Ca2ZnSn (Amm2)

The starting structure is that of CaSn (Cmcm), with half of the Sn replaced by Zn in one ordered arrangement.

Structure relaxed by PBE in the program VASP. Relaxed separately: the machine-learned potential PET-OMAD-S.

Computing times, on virtual CPUs of a shared server
Method | k-points | One run
PBE (VASP) | 9×10×10 | 7.4 min on 1 CPU
PET-OMAD-S | n/a | under 1 s on 1 CPU
One run is the wall time to compute the 4-atom cell from scratch, at fixed geometry with those k-points, plus any analysis of its bands, orbitals and charges, which differs between methods.

The density of states is a broadened average over interpolated bands, and can be 20% or more from the value at the Fermi level itself. The Fermi velocity is from interpolated bands, which at times puts it 10 to 20% too low.

Property | PBE | PET-OMAD-S
Formation energy (eV/atom) | −0.457 | −0.482
Volume per atom (Å³) | 28.68 | 26.99
Bulk modulus (GPa) | n/a | 35
Density of states at E_F (states/eV per atom) | 0.61 | n/a
Shear modulus (GPa) | n/a | 20
Debye temperature from elasticity (K) | n/a | 247
Highest phonon at Γ (cm⁻¹) | n/a | 198
Mean Fermi velocity (10⁵ m/s) | 4.3 | n/a

It has no band gap in PBE, and the states at the Fermi level are mainly Sn p and Ca d. Local-orbital LDA in the program CP2K disagrees on the density of states at E_F, giving 0.42 states/eV per atom.

At 0 K, local-orbital LDA in the program CP2K finds no imaginary vibration at the zone centre.

The crystal is orthorhombic, Amm2 (No. 38), with a = 4.564 Å, b = 4.331 Å, c = 11.606 Å. Its sites are Ca 2a (0, 0, 0.1437), 2b (1/2, 0, 0.8552); Zn 2b (1/2, 0, 0.5725); Sn 2a (0, 0, 0.4286).